Crystal record: TiTaW6 (Pmmm)

The starting structure is that of W (Fm-3m), with 1/8 of the W replaced by Ti and 1/8 of the W replaced by Ta in one ordered arrangement.

We optimised the atoms and lattice with plane-wave r2SCAN in VASP, keeping the symmetry. For comparison we relaxed it with the machine-learned potential PET-MAD-S 1.6.

Computing times, on virtual CPUs of a shared Intel Xeon server
Method | k-points | One run
r2SCAN (VASP) | 11×6×6 | not given
r2SCAN (GPAW) | 11×6×6 | 5.2 min on 8 CPUs
SCAN (VASP) | 11×6×6 | not given
PET-MAD-S 1.6 | n/a | under 1 s on 1 CPU
One run is the wall time to compute the 8-atom cell from scratch, at fixed geometry with those k-points, plus any analysis of its bands, orbitals and charges, which differs between methods.

The density of states is a broadened average over interpolated bands, and can be 20% or more from the value at the Fermi level itself.

data_TiTaW6
_symmetry_space_group_name_H-M 'Pmmm'
_symmetry_Int_Tables_number 47
_cell_length_a 3.182
_cell_length_b 6.35
_cell_length_c 6.391
_cell_angle_alpha 90
_cell_angle_beta 90
_cell_angle_gamma 90
loop_
_atom_site_label
_atom_site_fract_x
_atom_site_fract_y
_atom_site_fract_z
Ti1 0.5 0.5 0
Ta1 0.5 0 0
W1 0 0.2512 0.2546
W2 0.5 0.5 0.5
W3 0.5 0 0.5

At 0 K, PET-MAD-S 1.6 finds no imaginary vibration in a supercell of 16 atoms.

Formation energy (eV/atom): r2SCAN gives −0.065, PET-MAD-S 1.6 gives −0.076
Volume per atom (Å³): r2SCAN gives 16.14, PET-MAD-S 1.6 gives 16.22
Bulk modulus (GPa): PET-MAD-S 1.6 gives 206
Density of states at E_F (states/eV per atom): r2SCAN gives 0.51

It has no band gap in r2SCAN. The force field EAM disagrees on the bulk modulus, giving 260 GPa.